Relaxed structures: WB

In WB, one W atom in 14 was replaced by Cd, In or Pb. All runs used one cell of 28 atoms, in which the atoms and the lattice relaxed.

Cd substituting for W in WB (C2/c), 1 in 14, relaxed in r2SCAN:
28
Lattice="-6.389 0 -3.0886 -4.792 -4.2521 3.0893 -4.792 4.2521 3.0893" pbc="T T T"
W -9.578 -1.219 -0.757
W -6.399 -1.216 -0.753
B -7.948 0.508 -0.797
B -4.798 0.508 -0.773
W -11.201 -3.024 0.739
W -7.967 -3.024 0.807
B -11.209 -0.538 0.779
B -7.958 -0.538 0.767
B -4.784 -0.533 0.767
B -1.605 -0.543 0.771
W -6.375 1.202 0.774
W -3.199 1.224 0.757
Cd -9.584 1.373 0.773
B -9.584 3.826 0.773
B -6.389 -3.745 2.317
W -12.768 -1.216 2.299
W -9.59 -1.219 2.303
W -6.389 -1.248 2.317
B -14.37 0.508 2.319
B -11.219 0.508 2.342
B -7.957 0.485 2.329
B -4.821 0.485 2.305
W -7.954 3.044 2.336
W -4.825 3.044 2.298
B -11.174 -0.543 3.863
B -7.995 -0.533 3.867
W -9.579 1.224 3.877
W -6.404 1.202 3.861

Cd substituting for W in WB (C2/c), 1 in 14, relaxed in PBEsol:
28
Lattice="-6.371 0 -3.0792 -4.7786 -4.2393 3.0799 -4.7786 4.2393 3.0799" pbc="T T T"
W -9.549 -1.215 -0.755
W -6.381 -1.214 -0.752
B -7.927 0.511 -0.795
B -4.785 0.507 -0.772
W -11.168 -3.014 0.736
W -7.946 -3.014 0.805
B -11.178 -0.537 0.776
B -7.936 -0.537 0.765
B -4.77 -0.533 0.766
B -1.6 -0.543 0.769
W -6.355 1.2 0.772
W -3.192 1.22 0.751
Cd -9.557 1.362 0.77
B -9.557 3.812 0.77
B -6.371 -3.735 2.31
W -12.733 -1.214 2.293
W -9.564 -1.215 2.296
W -6.371 -1.244 2.31
B -14.329 0.507 2.312
B -11.186 0.511 2.336
B -7.937 0.489 2.32
B -4.805 0.489 2.3
W -7.933 3.031 2.327
W -4.81 3.031 2.293
W -6.388 1.2 3.848
B -11.143 -0.543 3.851
B -7.972 -0.533 3.855
W -9.551 1.22 3.869

Cd substituting for W in WB (C2/c), 1 in 14, relaxed in HSE06:
28
Lattice="-6.3743 0 -3.0867 -4.7808 -4.2358 3.0869 -4.7808 4.2358 3.0869" pbc="T T T"
W -9.556 -1.215 -0.757
W -6.383 -1.211 -0.75
B -7.928 0.509 -0.798
B -4.788 0.505 -0.774
W -11.177 -3.012 0.733
W -7.946 -3.012 0.811
B -11.185 -0.536 0.779
B -7.938 -0.536 0.765
B -4.77 -0.53 0.766
B -1.601 -0.543 0.771
W -6.36 1.196 0.772
W -3.19 1.22 0.752
Cd -9.562 1.363 0.772
B -9.562 3.809 0.772
B -6.374 -3.733 2.315
W -12.74 -1.211 2.294
W -9.567 -1.215 2.301
W -6.374 -1.241 2.315
B -14.335 0.505 2.318
B -11.195 0.509 2.341
B -7.94 0.487 2.328
B -4.809 0.487 2.302
W -7.935 3.032 2.335
W -4.814 3.032 2.296
B -11.148 -0.543 3.859
B -7.978 -0.53 3.865
W -9.559 1.22 3.878
W -6.389 1.196 3.858

In substituting for W in WB (C2/c), 1 in 14, relaxed in r2SCAN:
28
Lattice="-6.3997 0 -3.0919 -4.7984 -4.2527 3.0889 -4.7984 4.2527 3.0889" pbc="T T T"
W -9.588 -1.211 -0.757
W -6.403 -1.216 -0.767
B -7.952 0.505 -0.799
B -4.803 0.517 -0.776
W -11.219 -3.02 0.736
W -3.206 1.22 0.748
W -7.977 -3.02 0.804
B -11.237 -0.543 0.775
B -7.959 -0.543 0.765
B -4.787 -0.537 0.763
B -1.609 -0.541 0.77
W -6.377 1.197 0.776
In -9.598 1.368 0.77
B -9.598 3.846 0.77
B -6.398 -3.746 2.316
W -6.398 -1.255 2.316
W -12.794 -1.216 2.307
W -9.608 -1.211 2.297
B -14.393 0.517 2.316
B -11.244 0.505 2.339
B -7.963 0.48 2.332
B -4.833 0.48 2.3
W -7.97 3.042 2.326
W -4.826 3.042 2.306
B -11.188 -0.541 3.862
B -8.009 -0.537 3.869
W -9.591 1.22 3.884
W -6.42 1.197 3.856

In substituting for W in WB (C2/c), 1 in 14, relaxed in PBEsol:
28
Lattice="-6.3832 0 -3.0824 -4.7859 -4.2415 3.0794 -4.7859 4.2415 3.0794" pbc="T T T"
W -9.562 -1.208 -0.755
W -6.386 -1.214 -0.765
B -7.932 0.508 -0.797
B -4.792 0.516 -0.774
W -11.189 -3.011 0.733
W -3.199 1.217 0.743
W -7.957 -3.011 0.802
B -11.209 -0.543 0.773
B -7.938 -0.543 0.762
B -4.775 -0.538 0.761
B -1.604 -0.542 0.767
W -6.358 1.196 0.774
In -9.573 1.363 0.768
B -9.573 3.836 0.768
B -6.382 -3.737 2.309
W -6.382 -1.251 2.309
W -12.761 -1.214 2.3
W -9.585 -1.208 2.29
B -14.355 0.516 2.309
B -11.215 0.508 2.332
B -7.943 0.482 2.323
B -4.82 0.482 2.294
W -7.951 3.031 2.319
W -4.813 3.031 2.299
W -6.405 1.196 3.843
B -11.159 -0.542 3.85
B -7.988 -0.538 3.856
W -9.565 1.217 3.875

In substituting for W in WB (C2/c), 1 in 14, relaxed in HSE06:
28
Lattice="-6.3869 0 -3.0908 -4.7885 -4.2337 3.0873 -4.7885 4.2337 3.0873" pbc="T T T"
W -9.568 -1.207 -0.755
W -6.389 -1.211 -0.765
B -7.934 0.507 -0.799
B -4.795 0.513 -0.777
W -11.199 -3.006 0.73
W -3.198 1.215 0.742
W -7.958 -3.006 0.809
B -11.215 -0.54 0.775
B -7.942 -0.54 0.763
B -4.774 -0.534 0.761
B -1.606 -0.542 0.77
W -6.362 1.191 0.775
In -9.579 1.361 0.769
B -9.579 3.827 0.769
B -6.385 -3.732 2.315
W -12.768 -1.211 2.303
W -9.589 -1.207 2.293
W -6.385 -1.247 2.315
B -14.362 0.513 2.315
B -11.223 0.507 2.337
B -7.949 0.483 2.331
B -4.821 0.483 2.298
W -7.954 3.026 2.324
W -4.817 3.026 2.305
B -11.164 -0.542 3.859
B -7.996 -0.534 3.868
W -9.572 1.215 3.887
W -6.408 1.191 3.854

Pb substituting for W in WB (C2/c), 1 in 14, relaxed in r2SCAN:
28
Lattice="-6.4321 0 -3.0936 -4.8221 -4.2877 3.0895 -4.8221 4.2877 3.0895" pbc="T T T"
W -9.631 -1.216 -0.765
W -6.419 -1.213 -0.782
B -7.961 0.472 -0.811
B -4.822 0.559 -0.78
W -11.293 -3.025 0.732
W -3.209 1.22 0.722
W -8 -3.025 0.806
B -11.322 -0.564 0.78
B -7.97 -0.564 0.758
B -4.803 -0.555 0.757
B -1.614 -0.556 0.765
W -6.376 1.186 0.786
Pb -9.646 1.424 0.769
B -9.646 3.983 0.769
B -6.43 -3.784 2.316
W -6.43 -1.286 2.316
W -12.873 -1.213 2.321
W -9.661 -1.216 2.303
B -7.982 0.439 2.338
B -4.878 0.439 2.294
B -11.332 0.472 2.349
B -14.47 0.559 2.318
W -8.006 3.084 2.327
W -4.854 3.084 2.306
W -6.484 1.186 3.847
B -11.246 -0.556 3.867
B -8.058 -0.555 3.875
W -9.651 1.22 3.91

Pb substituting for W in WB (C2/c), 1 in 14, relaxed in PBEsol:
28
Lattice="-6.4177 0 -3.0855 -4.8114 -4.2719 3.0817 -4.8114 4.2719 3.0817" pbc="T T T"
W -9.609 -1.212 -0.763
W -6.405 -1.211 -0.779
B -7.944 0.476 -0.811
B -4.813 0.559 -0.778
W -11.266 -3.014 0.73
W -3.203 1.216 0.717
W -7.983 -3.014 0.805
B -11.298 -0.565 0.779
B -7.952 -0.565 0.756
B -4.793 -0.553 0.755
B -1.61 -0.557 0.763
W -6.363 1.186 0.784
Pb -9.625 1.413 0.768
B -9.625 3.963 0.768
B -6.416 -3.771 2.31
W -6.416 -1.278 2.31
W -12.844 -1.211 2.314
W -9.64 -1.212 2.298
B -7.966 0.443 2.333
B -4.866 0.443 2.288
B -11.305 0.476 2.346
B -14.436 0.559 2.313
W -7.99 3.068 2.32
W -4.841 3.068 2.3
W -6.468 1.186 3.837
B -11.222 -0.557 3.858
B -8.038 -0.553 3.865
W -9.629 1.216 3.903

Pb substituting for W in WB (C2/c), 1 in 14, relaxed in HSE06:
28
Lattice="-6.4223 0 -3.0976 -4.8133 -4.2553 3.0904 -4.8133 4.2553 3.0904" pbc="T T T"
W -9.614 -1.205 -0.763
W -6.409 -1.209 -0.784
B -7.948 0.481 -0.816
B -4.815 0.553 -0.785
W -11.278 -3.004 0.72
W -3.201 1.213 0.712
W -7.982 -3.004 0.814
B -11.306 -0.56 0.779
B -7.954 -0.56 0.756
B -4.789 -0.551 0.755
B -1.613 -0.557 0.764
W -6.364 1.177 0.781
Pb -9.63 1.409 0.767
B -9.63 3.953 0.767
B -6.419 -3.763 2.316
W -6.419 -1.271 2.316
W -12.851 -1.209 2.319
W -9.646 -1.205 2.297
B -7.973 0.451 2.34
B -4.865 0.451 2.292
B -14.445 0.553 2.319
W -7.992 3.048 2.325
W -4.846 3.048 2.307
B -11.312 0.481 2.35
B -11.225 -0.557 3.868
B -8.048 -0.551 3.877
W -9.636 1.213 3.92
W -6.474 1.177 3.851
